Relaxed structures: W3Al4

In W3Al4, a fraction x of the W atoms was replaced by Mo. Every composition used one cell of 14 atoms with 6 of these sites, and the atoms and the lattice relaxed.

W3Al4 (I4/mmm), relaxed in r2SCAN (VASP):
{"group": "I4/mmm", "cell": {"a": 3.219, "c": 20.61}, "sites": [["Al", "4e", 0, 0, 0.1436], ["Al", "4e", 0, 0, 0.43], ["W", "2a", 0, 0, 0], ["W", "4e", 0, 0, 0.284]]}

MoW5Al8 (Cmmm), unstable to distortion according to a learned potential, relaxed in PBEsol (VASP):
{"group": "Cmmm", "cell": {"a": 4.546, "b": 20.567, "c": 4.546}, "sites": [["Al", "4i", 0, 0.1439, 0], ["Al", "4i", 0, 0.4307, 0], ["Al", "4j", 0, 0.0693, 0.5], ["Al", "4j", 0, 0.3567, 0.5], ["Mo", "2a", 0, 0, 0], ["W", "2c", 0, 0.5, 0.5], ["W", "4i", 0, 0.2839, 0], ["W", "4j", 0, 0.2161, 0.5]]}

Mo3W3Al8 (Amm2), unstable to distortion according to a learned potential, relaxed in PBEsol (VASP):
{"group": "Amm2", "cell": {"a": 4.526, "b": 4.525, "c": 20.66}, "sites": [["Al", "2a", 0, 0, 0.1447], ["Al", "2a", 0, 0, 0.4307], ["Al", "2a", 0, 0, 0.5692], ["Al", "2a", 0, 0, 0.8558], ["Al", "2b", 0.5, 0, 0.0692], ["Al", "2b", 0.5, 0, 0.3564], ["Al", "2b", 0.5, 0, 0.6441], ["Al", "2b", 0.5, 0, 0.9307], ["Mo", "2a", 0, 0, 0.7161], ["Mo", "2a", 0, 0, 0.9998], ["Mo", "2b", 0.5, 0, 0.2161], ["W", "2a", 0, 0, 0.2837], ["W", "2b", 0.5, 0, 0.4998], ["W", "2b", 0.5, 0, 0.7837]]}

Mo5WAl8 (Amm2), unstable to distortion according to a learned potential, relaxed in PBEsol (VASP):
{"group": "Amm2", "cell": {"a": 4.521, "b": 4.521, "c": 20.671}, "sites": [["Al", "2a", 0, 0, 0.1441], ["Al", "2a", 0, 0, 0.4312], ["Al", "2a", 0, 0, 0.5686], ["Al", "2a", 0, 0, 0.8557], ["Al", "2b", 0.5, 0, 0.069], ["Al", "2b", 0.5, 0, 0.3556], ["Al", "2b", 0.5, 0, 0.6441], ["Al", "2b", 0.5, 0, 0.9313], ["Mo", "2a", 0, 0, 0.0001], ["Mo", "2a", 0, 0, 0.2837], ["Mo", "2a", 0, 0, 0.7164], ["Mo", "2b", 0.5, 0, 0.5001], ["Mo", "2b", 0.5, 0, 0.7837], ["W", "2b", 0.5, 0, 0.2164]]}
